Monoclinic SnZrVTe6 from first principles

SnZrVTe6 was built from HfZrVTe6 (Cm; itself made from ZrTe2 by substitution) by replacing Hf by Sn.

Structure relaxed by r2SCAN+rVV10 in a DFT program. Also run on that structure: the hybrid HSE06. Relaxed separately: rVV10.

Computing times, on virtual CPUs of a shared AMD EPYC server
Method | k-points | One run
r2SCAN+rVV10 | 8×8×3 | 3.9 min on 2 CPUs
rVV10 | 8×8×3 | 2.5 min on 2 CPUs
HSE06 | 8×8×3 | 2.8 min on 16 CPUs
PBEsol+DMFT (w2dynamics) | 10×10×4 | not given
One run is the wall time to compute the 9-atom cell from scratch, at fixed geometry with those k-points, plus any analysis of its bands, orbitals and charges, which differs between methods. DMFT's k-points and times are for primitive cells, which can have fewer atoms, and one run covers its bands and all the iterations of its loop.

r2SCAN+rVV10 tends to overstate a metal's moments. HSE06 tends to make a metal's bands too wide and its moments too large, so a GGA is often nearer to measurement. The density of states is a broadened average over interpolated bands, and can be 20% or more from the value at the Fermi level itself. Bulk SnZrVTe6 was computed with parallel spins. At its relaxed geometry under rVV10, the lower of two antiparallel starts ends within 15 meV per magnetic atom, so the true order is left open. That test may not hold for r2SCAN+rVV10, which finds much larger moments.

The crystal is monoclinic (Cm). Its primitive cell in extended XYZ format, in Å:
9
Lattice="0 -3.9481 0 -7.4015 1.9741 -0.2598 2.686 0 -9.0741" pbc="T T T"
V -3.3 0 -6.334
Zr -4.653 -1.974 -9.149
Te -1.353 -1.974 -6.088
Te -5.225 -1.974 -6.383
Te 0.654 0 -2.705
Te -3.643 0 -3.63
Te -2.573 0 -8.992
Te -2.024 -1.974 -0.21
Sn -1.461 -1.974 -3.179

Property | Method and value
Formation energy (eV/atom) | r2SCAN+rVV10 gives −0.515, rVV10 gives −0.366
Spin moment per atom (μB) | r2SCAN+rVV10 gives 0.16, HSE06 gives 0.19, rVV10 gives 0.10
Volume per atom (Å³) | r2SCAN+rVV10 gives 29.77, rVV10 gives 30.68
Density of states at E_F (states/eV per atom) | r2SCAN+rVV10 gives 0.60, HSE06 gives 0.37, rVV10 gives 0.71

It has no band gap in r2SCAN+rVV10, and the states at the Fermi level are mainly Te p and V d. It has none in HSE06 either. Dynamical mean-field theory (PBEsol+DMFT in w2dynamics; U = 4.9 eV and J = 0.64 eV on V d; a static U of 2 eV on Te p) describes the paramagnet at 600 K. Such results depend on U and J, and some true Mott insulators stay metals. The paramagnet is a metal whose quasiparticles are damped, so its mass enhancement is rough. It has a mass enhancement of 1.8 and unscreened d moments of up to 1.5 μB.